Relaxed structures: Zr3TiO8

Biaxial strain was applied to Zr3TiO8 in the (001) plane. Positive strain is tensile. Indices refer to the conventional cell of the ordered crystal (I-42m). The atoms and the rest of the lattice relaxed, so that the only stress is the imposed one.

Zr3TiO8 (I-42m), -1% biaxial strain in the (001) plane, relaxed in PBE:
{"group": "I-42m", "cell": {"a": 5.019, "c": 10.632}, "sites": [["O", "8i", 0.2076, 0.2076, 0.6582], ["O", "8i", 0.2234, 0.2234, 0.9098], ["Ti", "2a", 0, 0, 0], ["Zr", "2b", 0, 0, 0.5], ["Zr", "4d", 0, 0.5, 0.25]]}

Zr3TiO8 (I-42m), +1% biaxial strain in the (001) plane, relaxed in PBE:
{"group": "I-42m", "cell": {"a": 5.121, "c": 10.495}, "sites": [["O", "8i", 0.2049, 0.2049, 0.6589], ["O", "8i", 0.222, 0.222, 0.91], ["Ti", "2a", 0, 0, 0], ["Zr", "2b", 0, 0, 0.5], ["Zr", "4d", 0, 0.5, 0.25]]}

Zr3TiO8 (I-42m), +2% biaxial strain in the (001) plane, relaxed in PBE:
{"group": "I-42m", "cell": {"a": 5.171, "c": 10.432}, "sites": [["O", "8i", 0.2033, 0.2033, 0.6593], ["O", "8i", 0.2212, 0.2212, 0.91], ["Ti", "2a", 0, 0, 0], ["Zr", "2b", 0, 0, 0.5], ["Zr", "4d", 0, 0.5, 0.25]]}

Zr3TiO8 (I-42m), +2% biaxial strain in the (001) plane, other dimensions held, relaxed in PBE:
{"group": "I-42m", "cell": {"a": 5.171, "c": 10.561}, "sites": [["O", "8i", 0.2032, 0.2032, 0.6607], ["O", "8i", 0.2219, 0.2219, 0.9117], ["Ti", "2a", 0, 0, 0], ["Zr", "2b", 0, 0, 0.5], ["Zr", "4d", 0, 0.5, 0.25]]}
